Trigonal TaV3S8 from first principles

TaV3S8 was built from TaS2 (R-3m) by replacing 75% of the Ta by V in an ordered pattern.

How was it computed?
We optimised the atoms and lattice with plane-wave r2SCAN+D3(BJ) in our DFT code, keeping the symmetry. For comparison we relaxed it with the hybrid HSE06+D3(BJ) (our DFT code).

Computing times, on virtual CPUs of a shared AMD EPYC server
Method | k-points | One run
r2SCAN+D3(BJ) (our DFT code) | 6×6×6 | 1.8 min on 1 CPU
HSE06+D3(BJ) (our DFT code) | 6×6×6 | 1.7 min on 12 CPUs
PBEsol+DMFT (w2dynamics) | 6×6×6 | not given
One run is the wall time to compute the 12-atom cell from scratch, at fixed geometry with those k-points, plus any analysis of its bands, orbitals and charges, which differs between methods. DMFT's k-points and times are for primitive cells, which can have fewer atoms, and one run covers its bands and all the iterations of its loop.

r2SCAN+D3(BJ) tends to overstate a metal's moments. The formation energy's elemental references include the S8 molecule. HSE06+D3(BJ) (our DFT code): In tests on layered crystals, this functional made a layer's own lattice about 1% too small, and put the layers about 3% too close. HSE06+D3(BJ) tends to make a metal's bands too wide and its moments too large, so a GGA is often nearer to measurement. Bulk TaV3S8 was computed with parallel spins. At its relaxed geometry under rVV10, one antiparallel start ends within 15 meV per magnetic atom, so the true order is left open. That test may not hold for r2SCAN+D3(BJ), which finds much larger moments.

Where are the atoms?
data_TaV3S8
_symmetry_space_group_name_H-M 'R-3m'
_symmetry_Int_Tables_number 166
_cell_length_a 6.607
_cell_length_b 6.607
_cell_length_c 17.75
_cell_angle_alpha 90
_cell_angle_beta 90
_cell_angle_gamma 120
loop_
_atom_site_label
_atom_site_fract_x
_atom_site_fract_y
_atom_site_fract_z
S1 0.1636 0.3272 0.0848
S2 0 0 0.2456
V1 0 0.5 0.5
Ta1 0 0 0.5

What does the calculation predict?
Method | Formation energy (eV/atom) | Spin moment per atom (μB) | Volume per atom (Å³)
r2SCAN+D3(BJ) | −1.151 | 0.32 | 18.64
HSE06+D3(BJ) | −1.163 | 0.33 | 17.79

It has no band gap in r2SCAN+D3(BJ), and the states at the Fermi level are mainly V d. It has none in HSE06+D3(BJ) either. LDA in the program VASP disagrees on the spin moment per atom, giving 0.12 μB. Dynamical mean-field theory (PBEsol+DMFT in w2dynamics; U = 4.9 eV and J = 0.64 eV on V d; a static U of 3 eV on S p) describes the paramagnet at 600 K. Such results depend on U and J, and some true Mott insulators stay metals. The paramagnet is a Fermi liquid. It has a mass enhancement of 1.6 and unscreened d moments of up to 0.7 μB.

What is known of its stability?
At 0 K, r2SCAN+D3(BJ) finds it unstable, with imaginary vibration at the zone centre (down to 99i cm⁻¹), though rVV10 in our DFT code finds no imaginary vibration at the zone centre. Its r2SCAN+D3(BJ) energy of mixing from TaS2 and VS2 in the R-3m structure is −35 meV/atom.